Relaxed structures: K3NiO2

In K3NiO2, every K atom was replaced by Li, Na or Cs. Each began in the structure of K3NiO2, and the atoms and the lattice relaxed within its symmetry.

K3NiO2 (P42/mnm), spin-polarized, relaxed in r2SCAN (VASP):
{"group": "P4_2/mnm", "cell": {"a": 6.061, "c": 6.887}, "sites": [["K", "2a", 0, 0, 0], ["K", "4d", 0, 0.5, 0.25], ["Ni", "2b", 0, 0, 0.5], ["O", "4f", 0.2051, 0.7949, 0.5]]}

K3NiO2 (P42/mnm), spin-polarized, relaxed in PBEsol (Quantum ESPRESSO):
{"group": "P4_2/mnm", "cell": {"a": 5.997, "c": 6.864}, "sites": [["K", "2a", 0, 0, 0], ["K", "4d", 0, 0.5, 0.25], ["Ni", "2b", 0, 0, 0.5], ["O", "4f", 0.2058, 0.7942, 0.5]]}

K3NiO2 (P42/mnm), spin-polarized, relaxed in mBEEF (VASP):
{"group": "P4_2/mnm", "cell": {"a": 6.107, "c": 7.032}, "sites": [["K", "2a", 0, 0, 0], ["K", "4d", 0, 0.5, 0.25], ["Ni", "2b", 0, 0, 0.5], ["O", "4f", 0.205, 0.795, 0.5]]}

Li3NiO2 (P42/mnm), spin-polarized, unstable to distortion according to a learned potential, relaxed in PBEsol (Quantum ESPRESSO):
{"group": "P4_2/mnm", "cell": {"a": 4.911, "c": 5.272}, "sites": [["Li", "2a", 0, 0, 0], ["Li", "4d", 0, 0.5, 0.25], ["Ni", "2b", 0, 0, 0.5], ["O", "4f", 0.2498, 0.7502, 0.5]]}

Li3NiO2 (P42/mnm), spin-polarized, unstable to distortion according to a learned potential, relaxed in mBEEF (VASP):
{"group": "P4_2/mnm", "cell": {"a": 4.898, "c": 5.262}, "sites": [["Li", "2a", 0, 0, 0], ["Li", "4d", 0, 0.5, 0.25], ["Ni", "2b", 0, 0, 0.5], ["O", "4f", 0.2468, 0.2468, 0]]}

Na3NiO2 (P42/mnm), spin-polarized, relaxed in r2SCAN (VASP):
{"group": "P4_2/mnm", "cell": {"a": 5.492, "c": 5.998}, "sites": [["Na", "2a", 0, 0, 0], ["Na", "4d", 0, 0.5, 0.25], ["Ni", "2b", 0, 0, 0.5], ["O", "4f", 0.2254, 0.7746, 0.5]]}

Na3NiO2 (P42/mnm), spin-polarized, relaxed in PBEsol (Quantum ESPRESSO):
{"group": "P4_2/mnm", "cell": {"a": 5.499, "c": 6.089}, "sites": [["Na", "2a", 0, 0, 0], ["Na", "4d", 0, 0.5, 0.25], ["Ni", "2b", 0, 0, 0.5], ["O", "4f", 0.2237, 0.7763, 0.5]]}

Na3NiO2 (P42/mnm), spin-polarized, relaxed in mBEEF (VASP):
{"group": "P4_2/mnm", "cell": {"a": 5.487, "c": 5.992}, "sites": [["Na", "2a", 0, 0, 0], ["Na", "4d", 0, 0.5, 0.25], ["Ni", "2b", 0, 0, 0.5], ["O", "4f", 0.2268, 0.7732, 0.5]]}

Cs3NiO2 (P42/mnm), spin-polarized, relaxed in PBEsol (Quantum ESPRESSO):
{"group": "P4_2/mnm", "cell": {"a": 6.462, "c": 7.591}, "sites": [["Cs", "2a", 0, 0, 0], ["Cs", "4d", 0, 0.5, 0.25], ["Ni", "2b", 0, 0, 0.5], ["O", "4f", 0.1913, 0.8087, 0.5]]}

Cs3NiO2 (P42/mnm), spin-polarized, relaxed in mBEEF (VASP):
{"group": "P4_2/mnm", "cell": {"a": 6.632, "c": 8.001}, "sites": [["Cs", "2a", 0, 0, 0], ["Cs", "4d", 0, 0.5, 0.25], ["Ni", "2b", 0, 0, 0.5], ["O", "4f", 0.1899, 0.8101, 0.5]]}
